Relaxed structures: HfTaC2

Films of HfTaC2 with (100) faces were cut to different thicknesses. Each has the bulk's composition, and bare surfaces. Indices refer to the conventional cell of the ordered crystal (P4/nmm). On the cubic axes of the simpler crystal in which Hf and Ta aren't told apart, (100) is of the type {110}. The in-plane lattice was held at the bulk's, and all atoms relaxed.

The (100) surface of HfTaC2 (P4/nmm), 4.8 Å film, relaxed in PBEsol:
12
Lattice="3.1964 0 0 0 9.0265 0 0 0 16.1964" pbc="T T F"
C 0 3.455 6.547
C 0 7.791 6.471
Hf 0 1.157 6.575
Ta 0 5.638 6.698
C 1.598 1.166 8.098
Ta 1.598 3.399 8.098
C 1.598 5.617 8.098
Hf 1.598 7.896 8.098
Ta 0 5.638 9.498
Hf 0 1.157 9.622
C 0 3.455 9.649
C 0 7.791 9.726

The (100) surface of HfTaC2 (P4/nmm), 6.4 Å film, relaxed in PBEsol:
16
Lattice="3.1964 0 0 0 9.0265 0 0 0 17.7946" pbc="T T F"
C 0 7.773 6.528
Hf 0 1.145 6.561
C 0 3.438 6.56
Ta 0 5.647 6.782
C 1.598 1.151 7.989
Ta 1.598 3.395 7.981
Hf 1.598 7.891 8.036
C 1.598 5.624 8.124
C 0 3.402 9.671
Hf 0 1.136 9.759
Ta 0 5.631 9.814
C 0 7.876 9.806
Ta 1.598 3.379 11.013
C 1.598 5.588 11.235
Hf 1.598 7.882 11.234
C 1.598 1.253 11.267

The (100) surface of HfTaC2 (P4/nmm), 8.0 Å film, relaxed in PBEsol:
20
Lattice="3.1964 0 0 0 9.0265 0 0 0 19.3929" pbc="T T F"
C 0 7.764 6.469
Hf 0 1.155 6.559
C 0 3.446 6.587
Ta 0 5.66 6.757
C 1.598 1.161 8.008
Ta 1.598 3.391 8.024
C 1.598 5.619 8.115
Hf 1.598 7.904 8.064
Hf 0 1.165 9.696
C 0 3.415 9.696
Ta 0 5.612 9.696
C 0 7.873 9.696
C 1.598 5.619 11.278
Hf 1.598 7.904 11.329
C 1.598 1.161 11.385
Ta 1.598 3.391 11.369
Ta 0 5.66 12.636
Hf 0 1.155 12.834
C 0 3.446 12.806
C 0 7.764 12.923

The (100) surface of HfTaC2 (P4/nmm), 9.6 Å film, relaxed in PBEsol:
24
Lattice="3.1964 0 0 0 9.0265 0 0 0 20.9911" pbc="T T F"
Hf 0 1.172 6.548
C 0 7.76 6.48
C 0 3.439 6.599
Ta 0 5.657 6.745
C 1.598 1.164 8
Ta 1.598 3.403 8.035
Hf 1.598 7.905 8.045
C 1.598 5.625 8.125
Hf 0 1.154 9.71
C 0 3.418 9.701
Ta 0 5.629 9.707
C 0 7.86 9.7
C 1.598 1.166 11.292
Ta 1.598 3.398 11.285
C 1.598 5.608 11.29
Hf 1.598 7.873 11.281
Hf 0 1.121 12.946
C 0 3.402 12.866
Ta 0 5.624 12.957
C 0 7.862 12.991
Ta 1.598 3.369 14.246
C 1.598 5.588 14.393
Hf 1.598 7.855 14.443
C 1.598 1.266 14.512
